Crystal record: CaScSe2 (R-3m)

This crystal was modelled from CaYSe2 (R-3m) by replacing Y by Sc.

How was it computed?
r2SCAN: meta-GGA DFT, gave the structure
PBEsol: plane-wave DFT, relaxed for itself

Computing times, on virtual CPUs of a shared AMD EPYC server
Method | k-points | One run
r2SCAN | 11×11×11 | 42 s on 1 CPU
PBEsol | 11×11×11 | 31 s on 1 CPU
r2SCAN+SOC | 11×11×11 | 66 s on 2 CPUs
HSE06 | 9×9×9 | 33 s on 6 CPUs
HSE12s+SOC | 9×9×9 | 1.8 min on 16 CPUs
One run is the wall time to compute the 4-atom cell from scratch, at fixed geometry with those k-points, plus any analysis of its bands, orbitals and charges, which differs between methods.

The plasma energy is the unscreened one, from the bands' slopes on the Fermi surface, which was sampled on a fine grid of its own, and not on the k-mesh. It is not the plasmon's energy, which is shifted by transitions between bands. Among metals that have been measured, Drude fits to optical data mostly come within 10% of such values for simple and noble metals. They are up to about 40% lower for transition metals and their compounds, and lower still for strongly correlated ones. The mean over directions is a root mean square. The resistivity is only the part that phonons cause in a perfect, ordered crystal, by the Boltzmann equation with harmonic phonons and no thermal expansion. In tests, half of 74 compounds measured 1.1 to 2 times r2SCAN's value, or 1.2 to 2.1 times PBEsol's, in part from their defects. A quarter measured more, carbides often several times as much, and a few about a third less than was computed. The mean over directions is the inverse of the mean conductivity, and is near a polycrystal's value.

What does the calculation predict?
Property | Method and value
Formation energy (eV/atom) | r2SCAN gives −2.040, PBEsol gives −1.841
Volume per atom (Å³) | r2SCAN gives 22.80, PBEsol gives 21.98
Resistivity from phonons at 300 K (mean over directions), in μΩ cm | r2SCAN gives 31.3, PBEsol gives 28.2
Drude plasma energy (mean over directions), in eV | r2SCAN gives 3.96, PBEsol gives 4.13

It has no band gap in r2SCAN, and the states at the Fermi level are mainly Sc d. It has none in HSE06 or HSE12s+SOC either.

What is known of its stability?
At 0 K, r2SCAN finds no imaginary vibration in a supercell of 256 atoms.

Where are the atoms?
The crystal is trigonal, R-3m (No. 166, hexagonal axes), with a = 3.982 Å, c = 19.923 Å. Its sites are Ca 3a (0, 0, 0); Se 6c (0, 0, 0.2442); Sc 3b (0, 0, 1/2).